Relaxed structures: Sn3Ge5

In Sn3Ge5, one Sn atom in 12 (site 3 of 3) was replaced by Al or Sb. All runs used one cell of 32 atoms, in which the atoms and the lattice relaxed.

Sn3Ge5 (Cm), relaxed in LDA (CP2K):
{"group": "Cm", "cell": {"a": 15.509, "b": 4.17, "c": 7.215, "beta": 117.63}, "sites": [["Ge", "2a", 0.0244, 0.5, 0.8607], ["Ge", "2a", 0.2844, 0, 0.9513], ["Ge", "2a", 0.2918, 0.5, 0.4581], ["Ge", "2a", 0.4617, 0, 0.1177], ["Ge", "2a", 0.4693, 0.5, 0.6466], ["Sn", "2a", 0.0257, 0, 0.3561], ["Sn", "2a", 0.2176, 0.5, 0.0539], ["Sn", "2a", 0.2251, 0, 0.5556]]}

Al substituting for Sn (site 3 of 3) in Sn3Ge5 (Cm), 1 in 12, relaxed in r2SCAN (our DFT code):
32
Lattice="3.3849 -4.2074 -6.4661 3.3849 4.2074 -6.4661 12.4047 4.2074 6.5211" pbc="T T T"
Ge 6.034 0 -10.661
Ge 8.186 0 -9.441
Sn 12.081 2.103 -8.745
Ge 4.374 -2.204 -7.278
Ge 4.374 2.204 -7.278
Sn 8.013 0 -6.807
Ge 6.571 -2.105 -6.164
Ge 6.571 2.105 -6.164
Ge 14.522 4.207 -6.105
Ge 10.404 0 -5.55
Ge 10.418 4.207 -5.545
Ge 2.595 0 -4.113
Ge 10.592 2.101 -4.148
Sn 6.219 -2.099 -3.581
Sn 6.219 2.099 -3.581
Sn 14.13 4.207 -3.525
Ge 4.789 0 -2.975
Ge 12.743 2.07 -2.944
Ge 12.743 6.345 -2.944
Sn 8.696 2.104 -2.279
Sn 16.6 4.207 -2.203
Ge 8.918 0 -0.712
Ge 8.91 4.207 -0.709
Sn 4.644 0 -0.335
Sn 12.553 2.117 -0.308
Sn 12.553 6.298 -0.308
Ge 11.111 4.207 0.392
Ge 14.948 2.129 0.945
Ge 14.948 6.286 0.945
Ge 7.207 2.107 2.318
Sn 10.877 4.207 2.998
Al 13.243 4.207 4.226

Al substituting for Sn (site 3 of 3) in Sn3Ge5 (Cm), 1 in 12, relaxed in PBEsol (our DFT code):
32
Lattice="3.3775 -4.1996 -6.4524 3.3775 4.1996 -6.4524 12.3683 4.1996 6.5024" pbc="T T T"
Ge 6.006 0 -10.647
Ge 8.157 0 -9.427
Sn 12.052 2.1 -8.726
Ge 4.366 -2.203 -7.263
Ge 4.366 2.203 -7.263
Sn 7.997 0 -6.797
Ge 6.559 -2.101 -6.149
Ge 6.559 2.101 -6.149
Ge 14.495 4.2 -6.09
Ge 10.375 0 -5.542
Ge 10.392 4.2 -5.537
Ge 2.581 0 -4.112
Ge 10.554 2.097 -4.149
Sn 6.203 -2.096 -3.569
Sn 6.203 2.096 -3.569
Sn 14.092 4.2 -3.514
Ge 4.771 0 -2.972
Ge 12.704 2.063 -2.944
Ge 12.704 6.336 -2.944
Sn 8.674 2.1 -2.273
Sn 16.557 4.2 -2.196
Ge 8.899 0 -0.709
Ge 8.886 4.2 -0.709
Sn 4.635 0 -0.337
Sn 12.523 2.115 -0.314
Sn 12.523 6.284 -0.314
Ge 11.084 4.2 0.393
Ge 14.908 2.127 0.936
Ge 14.908 6.272 0.936
Ge 7.177 2.102 2.304
Sn 10.848 4.2 2.995
Al 13.21 4.2 4.212

Al substituting for Sn (site 3 of 3) in Sn3Ge5 (Cm), 1 in 12, relaxed in LDA (CP2K):
32
Lattice="3.3275 -4.1359 -6.3546 3.3275 4.1359 -6.3546 12.1803 4.1359 6.4012" pbc="T T T"
Ge 5.928 0 -10.476
Ge 8.05 0 -9.276
Sn 11.865 2.068 -8.601
Ge 4.298 -2.166 -7.157
Ge 4.298 2.166 -7.157
Sn 7.875 0 -6.689
Ge 6.46 -2.068 -6.056
Ge 6.46 2.068 -6.056
Ge 14.271 4.136 -6.004
Ge 10.219 0 -5.458
Ge 10.231 4.136 -5.454
Ge 10.402 2.066 -4.079
Ge 2.552 0 -4.041
Sn 6.115 -2.064 -3.518
Sn 6.115 2.064 -3.518
Sn 13.884 4.136 -3.468
Ge 4.713 0 -2.923
Ge 12.522 2.036 -2.895
Ge 12.522 6.236 -2.895
Sn 8.538 2.068 -2.246
Sn 16.301 4.136 -2.175
Ge 8.757 0 -0.71
Ge 8.747 4.136 -0.709
Sn 4.56 0 -0.33
Sn 12.329 2.081 -0.307
Sn 12.329 6.191 -0.307
Ge 10.915 4.136 0.378
Ge 14.68 2.095 0.921
Ge 14.68 6.177 0.921
Ge 7.074 2.07 2.276
Sn 10.676 4.136 2.937
Al 12.997 4.136 4.138

Sb substituting for Sn (site 3 of 3) in Sn3Ge5 (Cm), 1 in 12, relaxed in r2SCAN (our DFT code):
32
Lattice="3.4155 -4.2564 -6.5299 3.4155 4.2564 -6.5299 12.3788 4.2564 6.5128" pbc="T T T"
Ge 6.132 0 -10.748
Ge 8.277 0 -9.516
Sn 12.14 2.125 -8.859
Ge 4.413 -2.089 -7.262
Ge 4.413 2.089 -7.262
Sn 8.055 0 -6.887
Ge 6.658 -2.132 -6.211
Ge 6.658 2.132 -6.211
Ge 14.526 4.256 -6.236
Ge 10.455 0 -5.621
Ge 10.459 4.256 -5.615
Ge 2.752 0 -4.282
Ge 10.596 2.122 -4.237
Sn 14.123 4.256 -3.659
Sn 6.237 -2.133 -3.634
Sn 6.237 2.133 -3.634
Ge 4.867 0 -2.988
Ge 12.75 2.138 -2.992
Ge 12.75 6.375 -2.992
Sn 16.605 4.256 -2.372
Sn 8.724 2.132 -2.33
Ge 8.882 0 -0.783
Ge 8.9 4.256 -0.767
Sn 4.646 0 -0.355
Sn 12.529 2.116 -0.364
Sn 12.529 6.397 -0.364
Ge 11.149 4.256 0.292
Ge 14.909 2.104 0.904
Ge 14.909 6.409 0.904
Ge 7.181 2.135 2.292
Sn 10.681 4.256 2.861
Sb 13.215 4.256 4.18

Sb substituting for Sn (site 3 of 3) in Sn3Ge5 (Cm), 1 in 12, relaxed in PBEsol (our DFT code):
32
Lattice="3.4088 -4.2464 -6.5168 3.4088 4.2464 -6.5168 12.3419 4.2464 6.4931" pbc="T T T"
Ge 6.114 0 -10.729
Ge 8.256 0 -9.497
Sn 12.11 2.118 -8.845
Ge 4.405 -2.082 -7.248
Ge 4.405 2.082 -7.248
Sn 8.038 0 -6.875
Ge 6.648 -2.128 -6.199
Ge 6.648 2.128 -6.199
Ge 14.488 4.246 -6.229
Ge 10.427 0 -5.615
Ge 10.435 4.246 -5.605
Ge 2.742 0 -4.275
Ge 10.563 2.116 -4.236
Sn 14.084 4.246 -3.657
Sn 6.221 -2.128 -3.628
Sn 6.221 2.128 -3.628
Ge 4.854 0 -2.981
Ge 12.713 2.133 -2.99
Ge 12.713 6.36 -2.99
Sn 16.559 4.246 -2.377
Sn 8.701 2.128 -2.328
Ge 8.854 0 -0.787
Ge 8.876 4.246 -0.767
Sn 4.64 0 -0.354
Sn 12.496 2.11 -0.368
Sn 12.496 6.383 -0.368
Ge 11.123 4.246 0.289
Ge 14.867 2.098 0.894
Ge 14.867 6.395 0.894
Ge 7.155 2.131 2.281
Sn 10.653 4.246 2.853
Sb 13.179 4.246 4.167

Sb substituting for Sn (site 3 of 3) in Sn3Ge5 (Cm), 1 in 12, relaxed in LDA (CP2K):
32
Lattice="3.3557 -4.1819 -6.4142 3.3557 4.1819 -6.4142 12.1519 4.1819 6.3922" pbc="T T T"
Ge 6.023 0 -10.553
Ge 8.137 0 -9.343
Sn 11.916 2.088 -8.709
Ge 4.334 -2.04 -7.135
Ge 4.334 2.04 -7.135
Sn 7.915 0 -6.763
Ge 6.545 -2.092 -6.099
Ge 6.545 2.092 -6.099
Ge 14.267 4.182 -6.129
Ge 10.266 0 -5.523
Ge 10.267 4.182 -5.519
Ge 2.708 0 -4.21
Ge 10.401 2.086 -4.163
Sn 6.13 -2.096 -3.569
Sn 6.13 2.096 -3.569
Sn 13.87 4.182 -3.599
Ge 4.789 0 -2.931
Ge 12.524 2.101 -2.94
Ge 12.524 6.262 -2.94
Sn 8.561 2.094 -2.295
Sn 16.296 4.182 -2.345
Ge 8.717 0 -0.779
Ge 8.735 4.182 -0.764
Sn 12.3 2.08 -0.36
Sn 12.3 6.284 -0.36
Sn 4.56 0 -0.347
Ge 10.948 4.182 0.283
Ge 14.633 2.066 0.882
Ge 14.633 6.298 0.882
Ge 7.045 2.096 2.251
Sn 10.486 4.182 2.805
Sb 12.972 4.182 4.099
